CuCdSn2Sb4 (I-4)

This crystal was derived from MgCdSn2As4 (I-4) by replacing As by Sb, then replacing Mg by Cu.

The geometry is from r2SCAN (500 eV cutoff) under symmetry constraints. Values from PBEsol and the machine-learned potential PET-OMat-S follow a separate relaxation.

Computing times, on virtual CPUs of a shared AMD EPYC server
Method | k-points | One run
r2SCAN | 8×8×8 | 3.8 min on 1 CPU
PBEsol | 8×8×8 | 2.1 min on 1 CPU
HSE06 | 8×8×8 | 78 s on 16 CPUs
PET-OMat-S | n/a | under 1 s on 1 CPU
One run is the wall time to compute the 8-atom cell from scratch, at fixed geometry with those k-points, plus any analysis of its bands, orbitals and charges, which differs between methods.

The density of states is a broadened average over interpolated bands, and can be 20% or more from the value at the Fermi level itself.

The crystal is tetragonal (I-4). Its primitive cell in POSCAR format:
CuCdSn2Sb4
1.0
-3.1702 3.1702 6.3915
3.1702 -3.1702 6.3915
3.1702 3.1702 -6.3915
Cu Sb Cd Sn
1 4 1 2
Direct
0 0 0
0.6526 0.1096 0.9957
0.8904 0.886 0.5429
0.114 0.6569 0.0043
0.3431 0.3474 0.4571
0.25 0.75 0.5
0.5 0.5 0
0.75 0.25 0.5

Property | r2SCAN | PBEsol | PET-OMat-S
Formation energy (eV/atom) | −0.003 | 0.063 | 0.038
Volume per atom (Å³) | 32.12 | 31.47 | 33.18
Bulk modulus (GPa) | n/a | n/a | 41
Density of states at E_F (states/eV per atom) | 0.39 | 0.38 | n/a
Highest phonon at Γ (cm⁻¹) | 193 | 202 | 177

It has no band gap in r2SCAN. It has none in HSE06 either.

At 0 K, r2SCAN finds no imaginary vibration at the zone centre.